Computed properties of Cr2CO (P-6m2)

The starting structure is that of MoN (P6_3/mmc), with Mo replaced by Cr and N replaced by equal parts of C and O in one ordered arrangement.

PBE: plane-wave DFT (VASP), gave the structure
PET-MAD-S 1.6: machine-learned potential, relaxed for itself

Computing times, on virtual CPUs of a shared server
Method | k-points | One run
PBE (VASP) | 17×17×8 | 66 s on 1 CPU
PET-MAD-S 1.6 | n/a | under 1 s on 1 CPU
One run is the wall time to compute the 4-atom cell from scratch, at fixed geometry with those k-points, plus any analysis of its bands, orbitals and charges, which differs between methods.

The density of states is a broadened average over interpolated bands, and can be 20% or more from the value at the Fermi level itself. The properties listed below are for a state without spin. A further run found that under PBE a magnetic state lies lower, so the missing moment comes from the set-up and isn't that functional's prediction. The formation energy's elemental references include diamond-cubic C. The Fermi velocity is from interpolated bands, which at times puts it 10 to 20% too low.

The crystal is hexagonal (P-6m2). Its primitive cell in POSCAR format:
Cr2CO
1.0
2.717 0 0
-1.3585 2.353 0
0 0 5.3181
C O Cr
1 1 2
Direct
0.6667 0.3333 0
0.3333 0.6667 0.5
0 0 0.7654
0 0 0.2346

At 0 K, PBE finds no imaginary vibration at the zone centre.

Formation energy (eV/atom): PBE gives −0.627
Volume per atom (Å³): PBE gives 8.50, PET-MAD-S 1.6 gives 8.36
Bulk modulus (GPa): PBE gives 290, PET-MAD-S 1.6 gives 289
Density of states at E_F (states/eV per atom): PBE gives 0.79
Shear modulus (GPa): PBE gives 148, PET-MAD-S 1.6 gives 173
Debye temperature from elasticity (K): PBE gives 779, PET-MAD-S 1.6 gives 837
Highest phonon at Γ (cm⁻¹): PBE gives 672, PET-MAD-S 1.6 gives 617
Mean Fermi velocity (10⁵ m/s): PBE gives 3.4

It has no band gap in PBE, and the states at the Fermi level are mainly Cr d.